Relaxed structures: InAl3O6

In InAl3O6, one Al atom in 12 (site 2 of 3) was replaced by Ge or Hg. All runs used one cell of 40 atoms, in which the atoms and the lattice relaxed.

Ge substituting for Al (site 2 of 3) in InAl3O6 (R3), 1 in 12, relaxed in PBE (VASP):
{"group": "R3", "cell": {"a": 10.063, "c": 13.642}, "sites": [["Al", "3a", 0, 0, 0.3516], ["Al", "3a", 0, 0, 0.6527], ["Al", "9b", 0.0004, 0.5008, 0.6527], ["Al", "9b", 0.0044, 0.5015, 0.348], ["Al", "9b", 0.1663, 0.8326, 0.477], ["Ge", "3a", 0, 0, 0.1374], ["In", "3a", 0, 0, 0.8648], ["In", "9b", 0.167, 0.3353, 0.1998], ["O", "9b", 0.0076, 0.3355, 0.0793], ["O", "9b", 0.0093, 0.8278, 0.0737], ["O", "9b", 0.0347, 0.678, 0.5827], ["O", "9b", 0.0365, 0.1784, 0.585], ["O", "9b", 0.1444, 0.4651, 0.5858], ["O", "9b", 0.1576, 0.0195, 0.2587], ["O", "9b", 0.1614, 0.6707, 0.0789], ["O", "9b", 0.1617, 0.1549, 0.7429]]}

Hg substituting for Al (site 2 of 3) in InAl3O6 (R3), 1 in 12, spin-polarized, relaxed in PBE (VASP):
{"group": "R3", "cell": {"a": 10.123, "c": 13.764}, "sites": [["Al", "3a", 0, 0, 0.3524], ["Al", "3a", 0, 0, 0.653], ["Al", "9b", 0.0003, 0.5042, 0.6506], ["Al", "9b", 0.0077, 0.5028, 0.3477], ["Al", "9b", 0.1642, 0.8304, 0.4762], ["Hg", "3a", 0, 0, 0.1315], ["In", "3a", 0, 0, 0.8639], ["In", "9b", 0.166, 0.337, 0.1975], ["O", "9b", 0.0047, 0.3346, 0.0819], ["O", "9b", 0.0104, 0.8071, 0.072], ["O", "9b", 0.0334, 0.6792, 0.5788], ["O", "9b", 0.0361, 0.1784, 0.5861], ["O", "9b", 0.1467, 0.4677, 0.5894], ["O", "9b", 0.1598, 0.016, 0.2641], ["O", "9b", 0.1605, 0.1521, 0.7427], ["O", "9b", 0.1631, 0.6678, 0.0795]]}
